Monoclinic NbWSe2Te2 from first principles

The starting structure is that of WSe2 (P6_3/mmc), with 1/2 of the Se replaced by Te and 1/2 of the W replaced by Nb in one ordered arrangement.

Method
r2SCAN+rVV10: meta-GGA DFT (our DFT code), gave the structure
rVV10: plane-wave DFT (our DFT code), relaxed for itself
HISS: hybrid DFT (our DFT code), at the r2SCAN+rVV10 geometry
HSE06: hybrid DFT (our DFT code), at the r2SCAN+rVV10 geometry

Computing times, on virtual CPUs of a shared Intel Xeon server
Method | k-points | One run
r2SCAN+rVV10 (our DFT code) | 9×5×9 | 2.5 min on 8 CPUs
r2SCAN+rVV10 (VASP) | 9×5×9 | not given
rVV10 (our DFT code) | 9×5×9 | 3 min on 4 CPUs
r2SCAN (our DFT code) | 9×5×9 | 6.7 min on 2 CPUs
OFR2 (VASP) | 9×5×9 | not given
HISS (our DFT code) | 9×5×9 | 5.3 min on 16 CPUs
HSE06 (our DFT code) | 9×5×9 | 4.3 min on 16 CPUs
One run is the wall time to compute the 12-atom cell from scratch, at fixed geometry with those k-points, plus any analysis of its bands, orbitals and charges, which differs between methods.

HISS tends to make a metal's bands too wide and its moments too large, so a GGA is often nearer to measurement. HSE06 tends to make a metal's bands too wide and its moments too large, so a GGA is often nearer to measurement. HISS is a doubly range-separated hybrid on PBE, with exact exchange only at middle range. The density of states is a broadened average over interpolated bands, and can be 20% or more from the value at the Fermi level itself.

Structure
The crystal is monoclinic (Cm). Its primitive cell in POSCAR format:
NbWSe2Te2
1.0
0 3.4906 0
-1.1879 0 5.922
13.9062 -1.7453 -0.0542
Se Nb Te W
4 2 4 2
Direct
0.432 0.0864 0.864
0.6864 0.0331 0.3727
0.1878 0.5206 0.3756
0.0687 0.4131 0.1374
0.1284 0.8025 0.2567
0.3755 0.6861 0.7509
0.308 0.9713 0.6161
0.5593 0.9157 0.1186
0.9457 0.5905 0.8915
0.8051 0.4621 0.6102
0.8752 0.2082 0.7504
0.628 0.3106 0.2561

Properties
Property | Method and value
Formation energy (eV/atom) | r2SCAN+rVV10 gives −0.519, rVV10 gives −0.369
Bulk modulus (GPa) | rVV10 gives 43
Density of states within 0.4 eV of E_F (states/eV per atom) | r2SCAN+rVV10 gives 0.57, rVV10 gives 0.65, HISS gives 0.42, HSE06 gives 0.46
Shear modulus (GPa) | rVV10 gives 23